Relaxed structures: VSiC2

Films of VSiC2 with (11-20) faces were cut to different thicknesses. Each has the bulk's composition, and bare surfaces. Indices refer to the conventional cell of the ordered crystal (P3m1). The in-plane lattice was held at the bulk's, and all atoms relaxed.

The (11-20) surface of VSiC2 (P3m1), 4.7 Å film, relaxed in PBEsol (Quantum ESPRESSO):
24
Lattice="10.3306 0 0 0 5.3776 0 0 0 16.1075" pbc="T T F"
C 5.125 0.851 6.393
C 10.317 0.959 6.47
C 2.504 2.761 6.465
V 5.883 4.541 6.595
C 7.714 4.56 6.575
Si 8.553 0.764 6.741
V 3.274 1.045 6.727
Si 0.728 2.573 6.725
Si 0.56 0.052 8.054
V 5.65 1.631 8.054
C 7.737 1.821 8.054
V 3.274 3.491 8.054
C 5.216 3.516 8.054
Si 8.339 3.588 8.054
C 10.253 3.65 8.054
C 2.428 5.296 8.054
Si 8.553 0.764 9.367
V 3.274 1.045 9.381
Si 0.728 2.573 9.382
V 5.883 4.541 9.512
C 7.714 4.56 9.532
C 10.317 0.959 9.638
C 2.504 2.761 9.643
C 5.125 0.851 9.714

The (11-20) surface of VSiC2 (P3m1), 6.2 Å film, relaxed in PBEsol (Quantum ESPRESSO):
32
Lattice="10.3306 0 0 0 5.3776 0 0 0 17.6612" pbc="T T F"
C 5.151 0.912 6.422
C 10.323 0.935 6.503
C 2.502 2.76 6.475
V 5.841 4.563 6.523
C 7.687 4.584 6.616
V 3.285 1.054 6.712
Si 8.563 0.758 6.785
Si 0.753 2.535 6.805
V 5.736 1.72 8.027
C 7.769 1.819 8.035
C 5.219 3.57 7.982
Si 8.346 3.59 8.04
C 2.455 5.327 8.03
Si 0.591 5.37 7.99
V 3.279 3.498 8.066
C 10.267 3.61 8.058
V 3.279 0.809 9.595
Si 8.346 0.901 9.621
C 10.267 0.921 9.603
C 2.455 2.638 9.631
V 5.736 4.409 9.634
C 7.769 4.508 9.626
C 5.219 0.881 9.679
Si 0.591 2.682 9.671
Si 8.563 3.447 10.876
V 3.285 3.743 10.95
Si 0.753 5.224 10.856
C 7.687 1.895 11.045
V 5.841 1.874 11.138
C 2.502 0.071 11.187
C 5.151 3.601 11.239
C 10.323 3.624 11.158

The (11-20) surface of VSiC2 (P3m1), 7.8 Å film, relaxed in PBEsol (Quantum ESPRESSO):
40
Lattice="10.3306 0 0 0 5.3776 0 0 0 19.2149" pbc="T T F"
C 5.173 0.901 6.399
C 10.324 0.913 6.518
C 2.493 2.76 6.463
V 5.837 4.551 6.525
C 7.681 4.565 6.617
V 3.311 1.087 6.748
Si 8.564 0.737 6.798
Si 0.75 2.512 6.791
V 5.714 1.751 8
V 3.245 3.556 8.045
C 5.187 3.6 8.018
Si 8.354 3.572 8.042
C 10.268 3.602 8.047
Si 0.61 5.367 8.034
C 7.764 1.807 8.052
C 2.483 5.349 8.071
C 5.234 0.84 9.607
Si 8.375 0.885 9.607
C 10.306 0.874 9.607
V 3.314 0.975 9.607
Si 0.555 2.675 9.607
C 2.426 2.727 9.607
V 5.86 4.437 9.607
C 7.836 4.463 9.607
C 2.483 5.349 11.144
V 5.714 1.751 11.215
C 7.764 1.807 11.163
V 3.245 3.556 11.17
C 5.187 3.6 11.197
Si 8.354 3.572 11.173
C 10.268 3.602 11.168
Si 0.61 5.367 11.181
Si 8.564 0.737 12.417
Si 0.75 2.512 12.424
V 3.311 1.087 12.467
C 7.681 4.565 12.598
C 10.324 0.913 12.697
V 5.837 4.551 12.69
C 5.173 0.901 12.816
C 2.493 2.76 12.752
